Crystal record: MoFePtNi (P4mm)

The starting structure is that of NiMn (P4/mmm), with Mn replaced by equal parts of Mo and Fe and half of the Ni replaced by Pt in one ordered arrangement.

Structure relaxed by PBE in the program VASP. Relaxed separately: the machine-learned potential PET-OMat-S.

Computing times, on virtual CPUs of a shared server
Method | k-points | One run
PBE (VASP) | 13×13×5 | 2 min on 1 CPU
PET-OMat-S | n/a | under 1 s on 1 CPU
One run is the wall time to compute the 4-atom cell from scratch, at fixed geometry with those k-points, plus any analysis of its bands, orbitals and charges, which differs between methods.

The density of states is a broadened average over interpolated bands, and can be 20% or more from the value at the Fermi level itself. The Fermi velocity is from interpolated bands, which at times puts it 10 to 20% too low. Bulk MoFePtNi was computed with parallel spins. At its relaxed geometry under PBE, the lower of two antiparallel starts ends within 15 meV per magnetic atom, so the true order is left open.

{"space_group": "P4mm (No. 99)", "abc_angstrom": [2.686, 2.686, 7.514], "angles": [90, 90, 90], "sites": [["Fe", "1a", 0, 0, 0.4846], ["Ni", "1b", 0.5, 0.5, 0.2597], ["Mo", "1a", 0, 0, 0.0152], ["Pt", "1b", 0.5, 0.5, 0.7405]]}

At 0 K, PBE finds no imaginary vibration at the zone centre.

Formation energy (eV/atom): PBE gives −0.118, PET-OMat-S gives −0.111
Spin moment per atom (μB): PBE gives 0.84
Volume per atom (Å³): PBE gives 13.56, PET-OMat-S gives 13.52
Bulk modulus (GPa): PBE gives 216, PET-OMat-S gives 220
Density of states at E_F (states/eV per atom): PBE gives 0.84
Shear modulus (GPa): PBE gives 108, PET-OMat-S gives 100
Debye temperature from elasticity (K): PBE gives 411, PET-OMat-S gives 397
Highest phonon at Γ (cm⁻¹): PBE gives 244, PET-OMat-S gives 244
Mean Fermi velocity (10⁵ m/s): PBE gives 3.2

It has no band gap in PBE, and the states at the Fermi level are mainly Fe d, Ni d and Mo d. The force field EAM has no result, as it relaxes the parent to another structure.